Relaxed structures: FeCo2Ga

In FeCo2Ga, one Co atom in 16 was replaced by Pd or Au. All runs used one cell of 32 atoms, in which the atoms and the lattice relaxed.

Pd substituting for Co in FeCo2Ga (Fm-3m), 1 in 16, spin-polarized, relaxed in r2SCAN:
{"group": "F-43m", "cell": {"a": 11.412}, "sites": [["Co", "4b", 0, 0, 0.5], ["Co", "4c", 0.25, 0.25, 0.25], ["Co", "4d", 0.25, 0.25, 0.75], ["Co", "24f", 0, 0, 0.2496], ["Co", "24g", 0.0004, 0.25, 0.25], ["Fe", "16e", 0.1248, 0.1248, 0.6248], ["Fe", "16e", 0.1294, 0.1294, 0.1294], ["Ga", "16e", 0.1239, 0.1239, 0.3761], ["Ga", "16e", 0.1279, 0.1279, 0.8721], ["Pd", "4a", 0, 0, 0]]}

Pd substituting for Co in FeCo2Ga (Fm-3m), 1 in 16, spin-polarized, relaxed in PBEsol:
{"group": "F-43m", "cell": {"a": 11.34}, "sites": [["Co", "4b", 0, 0, 0.5], ["Co", "4c", 0.25, 0.25, 0.25], ["Co", "4d", 0.25, 0.25, 0.75], ["Co", "24f", 0, 0, 0.2497], ["Co", "24g", 0.0004, 0.25, 0.25], ["Fe", "16e", 0.1248, 0.1248, 0.6248], ["Fe", "16e", 0.1292, 0.1292, 0.1292], ["Ga", "16e", 0.1241, 0.1241, 0.3759], ["Ga", "16e", 0.1279, 0.1279, 0.8721], ["Pd", "4a", 0, 0, 0]]}

Pd substituting for Co in FeCo2Ga (Fm-3m), 1 in 16, spin-polarized, relaxed in r2SCAN+rVV10:
{"group": "F-43m", "cell": {"a": 11.375}, "sites": [["Co", "4b", 0, 0, 0.5], ["Co", "4c", 0.25, 0.25, 0.25], ["Co", "4d", 0.25, 0.25, 0.75], ["Co", "24f", 0, 0, 0.2496], ["Co", "24g", 0.0004, 0.25, 0.25], ["Fe", "16e", 0.1248, 0.1248, 0.6248], ["Fe", "16e", 0.1293, 0.1293, 0.1293], ["Ga", "16e", 0.124, 0.124, 0.376], ["Ga", "16e", 0.1279, 0.1279, 0.8721], ["Pd", "4a", 0, 0, 0]]}

Au substituting for Co in FeCo2Ga (Fm-3m), 1 in 16, spin-polarized, relaxed in r2SCAN:
{"group": "F-43m", "cell": {"a": 11.453}, "sites": [["Au", "4a", 0, 0, 0], ["Co", "4b", 0, 0, 0.5], ["Co", "4c", 0.25, 0.25, 0.25], ["Co", "4d", 0.25, 0.25, 0.75], ["Co", "24f", 0, 0, 0.2493], ["Co", "24g", 0.0006, 0.25, 0.25], ["Fe", "16e", 0.1245, 0.1245, 0.6245], ["Fe", "16e", 0.1307, 0.1307, 0.1307], ["Ga", "16e", 0.1237, 0.1237, 0.3763], ["Ga", "16e", 0.13, 0.13, 0.87]]}

Au substituting for Co in FeCo2Ga (Fm-3m), 1 in 16, spin-polarized, relaxed in PBEsol:
{"group": "F-43m", "cell": {"a": 11.373}, "sites": [["Au", "4a", 0, 0, 0], ["Co", "4b", 0, 0, 0.5], ["Co", "4c", 0.25, 0.25, 0.25], ["Co", "4d", 0.25, 0.25, 0.75], ["Co", "24f", 0, 0, 0.2497], ["Co", "24g", 0.0004, 0.25, 0.25], ["Fe", "16e", 0.1245, 0.1245, 0.6245], ["Fe", "16e", 0.1306, 0.1306, 0.1306], ["Ga", "16e", 0.124, 0.124, 0.376], ["Ga", "16e", 0.1298, 0.1298, 0.8702]]}

Au substituting for Co in FeCo2Ga (Fm-3m), 1 in 16, spin-polarized, relaxed in r2SCAN+rVV10:
{"group": "F-43m", "cell": {"a": 11.414}, "sites": [["Au", "4a", 0, 0, 0], ["Co", "4b", 0, 0, 0.5], ["Co", "4c", 0.25, 0.25, 0.25], ["Co", "4d", 0.25, 0.25, 0.75], ["Co", "24f", 0, 0, 0.2492], ["Co", "24g", 0.0006, 0.25, 0.25], ["Fe", "16e", 0.1245, 0.1245, 0.6245], ["Fe", "16e", 0.1307, 0.1307, 0.1307], ["Ga", "16e", 0.1237, 0.1237, 0.3763], ["Ga", "16e", 0.13, 0.13, 0.87]]}
